Relaxed structures: LaB6

In LaB6, every La atom was replaced by Ca or Y. Each began in the structure of LaB6, and the atoms and the lattice relaxed within its symmetry.

CaB6 (Pm-3m), held on the lattice of LaB6, relaxed in PBE (Quantum ESPRESSO):
{"group": "Pm-3m", "cell": {"a": 4.153}, "sites": [["B", "6f", 0.2019, 0.5, 0.5], ["Ca", "1a", 0, 0, 0]]}
